Relaxed structures: MgSc2Pd4Sn

Films of MgSc2Pd4Sn with (11-20) faces were cut to different thicknesses. Each has the bulk's composition, and bare surfaces. Indices refer to the conventional cell of the ordered crystal (R-3m). On the cubic axes of the simpler crystal in which Mg and Sn aren't told apart, (11-20) is of the type {110}. The in-plane lattice was held at the bulk's, and all atoms relaxed.

MgSc2Pd4Sn (R-3m), relaxed in PBEsol:
{"group": "R-3m", "cell": {"a": 4.552, "c": 22.456}, "sites": [["Mg", "3a", 0, 0, 0], ["Pd", "6c", 0, 0, 0.1229], ["Pd", "6c", 0, 0, 0.3733], ["Sc", "6c", 0, 0, 0.2502], ["Sn", "3b", 0, 0, 0.5]]}

The (11-20) surface of MgSc2Pd4Sn (R-3m), 4.6 Å film, relaxed in r2SCAN:
16
Lattice="7.9902 0.0011 0 -2.6299 7.49 0 0 0 15.2762" pbc="T T F"
Sn 3.995 0.001 6.446
Mg -1.315 3.745 6.367
Sc 1.37 1.813 6.542
Sc 3.99 5.678 6.542
Pd 4.077 2.789 6.61
Pd 1.284 4.702 6.61
Pd 6.644 0.975 6.718
Pd -1.283 6.516 6.718
Pd 0.032 2.771 8.558
Pd 5.329 4.72 8.558
Pd 2.599 0.958 8.666
Sc 5.305 1.933 8.734
Sc 0.055 5.558 8.734
Pd 2.762 6.534 8.666
Sn 2.68 3.746 8.83
Mg 0 0 8.91

The (11-20) surface of MgSc2Pd4Sn (R-3m), 4.6 Å film, relaxed in PBEsol:
16
Lattice="7.9332 0 0 -2.6121 7.4392 0 0 0 15.2762" pbc="T T F"
Mg -1.306 3.72 6.354
Sn 3.967 0 6.455
Sc 1.357 1.803 6.53
Sc 3.964 5.637 6.53
Pd 4.048 2.762 6.621
Pd 1.273 4.678 6.621
Pd 6.59 0.965 6.733
Pd -1.269 6.474 6.733
Pd 0.037 2.754 8.543
Pd 5.284 4.685 8.543
Pd 2.579 0.958 8.655
Sc 5.27 1.917 8.746
Sc 0.051 5.522 8.746
Pd 2.742 6.481 8.655
Sn 2.661 3.72 8.822
Mg 0 0 8.923

The (11-20) surface of MgSc2Pd4Sn (R-3m), 6.8 Å film, relaxed in r2SCAN:
24
Lattice="7.9902 0.0011 0 -2.6299 7.49 0 0 0 17.5523" pbc="T T F"
Sn 3.995 0.001 6.347
Mg -1.315 3.745 6.411
Sc 1.381 1.835 6.491
Sc 3.98 5.656 6.491
Pd 4.086 2.802 6.628
Pd 1.274 4.689 6.628
Pd 6.662 0.972 6.654
Pd -1.301 6.519 6.654
Mg 0 0 8.776
Pd 2.608 0.95 8.776
Sc 5.312 1.837 8.776
Pd -0.01 2.787 8.776
Sn 2.68 3.746 8.776
Pd 5.37 4.704 8.776
Sc 0.048 5.654 8.776
Pd 2.753 6.541 8.776
Pd 6.662 0.972 10.898
Pd 4.086 2.802 10.925
Pd 1.274 4.689 10.925
Pd -1.301 6.519 10.898
Sc 1.381 1.835 11.061
Mg -1.315 3.745 11.142
Sc 3.98 5.656 11.061
Sn 3.995 0.001 11.205

The (11-20) surface of MgSc2Pd4Sn (R-3m), 6.8 Å film, relaxed in PBEsol:
24
Lattice="7.9332 0 0 -2.6121 7.4392 0 0 0 17.5523" pbc="T T F"
Sn 3.967 0 6.386
Mg -1.306 3.72 6.408
Sc 1.36 1.827 6.497
Sc 3.961 5.612 6.497
Pd 4.046 2.777 6.637
Pd 1.275 4.662 6.637
Pd 6.608 0.958 6.665
Pd -1.287 6.481 6.665
Mg 0 0 8.776
Pd 2.592 0.943 8.776
Sc 5.28 1.834 8.776
Pd -0.001 2.767 8.776
Sn 2.661 3.72 8.776
Pd 5.322 4.672 8.776
Sc 0.041 5.605 8.776
Pd 2.729 6.497 8.776
Pd 6.608 0.958 10.887
Pd 4.046 2.777 10.915
Pd 1.275 4.662 10.915
Pd -1.287 6.481 10.887
Sc 1.36 1.827 11.055
Mg -1.306 3.72 11.144
Sc 3.961 5.612 11.055
Sn 3.967 0 11.167

The (11-20) surface of MgSc2Pd4Sn (R-3m), 9.1 Å film, relaxed in r2SCAN:
32
Lattice="7.9902 0.0011 0 -2.6299 7.49 0 0 0 19.8285" pbc="T T F"
Sn 3.995 0.001 6.365
Mg -1.315 3.745 6.404
Sc 1.366 1.817 6.53
Sc 3.994 5.674 6.53
Pd 4.083 2.786 6.635
Pd 1.277 4.705 6.635
Pd 6.655 0.978 6.652
Pd -1.294 6.513 6.652
Pd -0.038 2.803 8.724
Sn 2.68 3.746 8.742
Pd 5.399 4.688 8.724
Mg 0 0 8.786
Pd 2.631 0.93 8.767
Sc 5.339 1.859 8.779
Sc 0.022 5.633 8.779
Pd 2.73 6.561 8.767
Sc 1.337 1.888 11.05
Mg -1.315 3.745 11.042
Sc 4.024 5.604 11.05
Sn 3.995 0.001 11.087
Pd 6.714 0.943 11.105
Pd 4.045 2.816 11.062
Pd 1.316 4.675 11.062
Pd -1.353 6.548 11.105
Pd 2.592 0.96 13.194
Pd 0.02 2.768 13.176
Pd 5.34 4.723 13.176
Pd 2.768 6.531 13.194
Sc 5.309 1.929 13.298
Sc 0.051 5.562 13.298
Mg 0 0 13.425
Sn 2.68 3.746 13.463

The (11-20) surface of MgSc2Pd4Sn (R-3m), 9.1 Å film, relaxed in PBEsol:
32
Lattice="7.9332 0 0 -2.6121 7.4392 0 0 0 19.8285" pbc="T T F"
Sn 3.967 0 6.394
Mg -1.306 3.72 6.402
Sc 1.351 1.811 6.536
Sc 3.971 5.628 6.536
Pd 6.603 0.962 6.676
Pd 4.044 2.763 6.657
Pd 1.277 4.677 6.657
Pd -1.282 6.477 6.676
Pd -0.029 2.785 8.72
Pd 5.35 4.654 8.72
Mg 0 0 8.802
Pd 2.616 0.926 8.765
Sc 5.304 1.849 8.79
Sn 2.661 3.72 8.764
Sc 0.017 5.59 8.79
Pd 2.705 6.513 8.765
Sc 1.323 1.871 11.039
Mg -1.306 3.72 11.026
Sc 3.998 5.569 11.039
Sn 3.967 0 11.065
Pd 6.656 0.934 11.109
Pd 4.011 2.794 11.064
Pd 1.31 4.645 11.064
Pd -1.335 6.505 11.109
Pd 2.583 0.957 13.172
Pd 0.024 2.758 13.153
Pd 5.297 4.682 13.153
Pd 2.738 6.482 13.172
Sc 5.277 1.908 13.292
Sc 0.044 5.531 13.292
Mg 0 0 13.426
Sn 2.661 3.72 13.434

The (11-20) surface of MgSc2Pd4Sn (R-3m), 11.4 Å film, relaxed in r2SCAN:
40
Lattice="7.9902 0.0011 0 -2.6299 7.49 0 0 0 22.1047" pbc="T T F"
Sn 3.995 0.001 6.342
Mg -1.315 3.745 6.402
Sc 1.381 1.83 6.486
Sc 3.979 5.661 6.486
Pd 6.655 0.967 6.645
Pd 4.077 2.795 6.622
Pd 1.283 4.696 6.622
Pd -1.294 6.524 6.645
Pd -0.029 2.787 8.711
Pd 5.389 4.704 8.711
Mg 0 0 8.768
Pd 2.626 0.927 8.752
Sc 5.329 1.863 8.775
Sn 2.68 3.746 8.753
Sc 0.032 5.628 8.775
Pd 2.735 6.564 8.752
Sn 3.995 0.001 11.052
Pd 6.726 0.951 11.052
Sc 1.333 1.88 11.052
Pd 4.043 2.834 11.052
Mg -1.315 3.745 11.052
Pd 1.317 4.657 11.052
Sc 4.028 5.611 11.052
Pd -1.365 6.54 11.052
Mg 0 0 13.337
Sc 5.329 1.863 13.33
Sc 0.032 5.628 13.33
Pd 2.626 0.927 13.353
Pd -0.029 2.787 13.394
Sn 2.68 3.746 13.352
Pd 5.389 4.704 13.394
Pd 2.735 6.564 13.353
Pd 6.655 0.967 15.46
Pd 4.077 2.795 15.482
Pd 1.283 4.696 15.482
Pd -1.294 6.524 15.46
Sc 1.381 1.83 15.619
Sc 3.979 5.661 15.619
Mg -1.315 3.745 15.703
Sn 3.995 0.001 15.762

The (11-20) surface of MgSc2Pd4Sn (R-3m), 11.4 Å film, relaxed in PBEsol:
40
Lattice="7.9332 0 0 -2.6121 7.4392 0 0 0 22.1047" pbc="T T F"
Sn 3.967 0 6.387
Mg -1.306 3.72 6.409
Sc 1.364 1.82 6.504
Sc 3.957 5.62 6.504
Pd 4.037 2.773 6.649
Pd 1.284 4.667 6.649
Pd 6.603 0.953 6.674
Pd -1.282 6.486 6.674
Pd -0.021 2.77 8.719
Pd 5.342 4.669 8.719
Mg 0 0 8.789
Pd 2.61 0.922 8.766
Sc 5.294 1.855 8.789
Sn 2.661 3.72 8.774
Sc 0.027 5.584 8.789
Pd 2.711 6.517 8.766
Sn 3.967 0 11.052
Pd 6.664 0.94 11.052
Sc 1.315 1.867 11.052
Pd 4.006 2.808 11.052
Mg -1.306 3.72 11.052
Pd 1.316 4.632 11.052
Sc 4.006 5.572 11.052
Pd -1.343 6.5 11.052
Mg 0 0 13.315
Pd 2.61 0.922 13.339
Sc 5.294 1.855 13.315
Sn 2.661 3.72 13.33
Sc 0.027 5.584 13.315
Pd 2.711 6.517 13.339
Pd -0.021 2.77 13.386
Pd 5.342 4.669 13.386
Pd 6.603 0.953 15.43
Pd -1.282 6.486 15.43
Pd 4.037 2.773 15.456
Pd 1.284 4.667 15.456
Sc 1.364 1.82 15.601
Sc 3.957 5.62 15.601
Sn 3.967 0 15.717
Mg -1.306 3.72 15.695
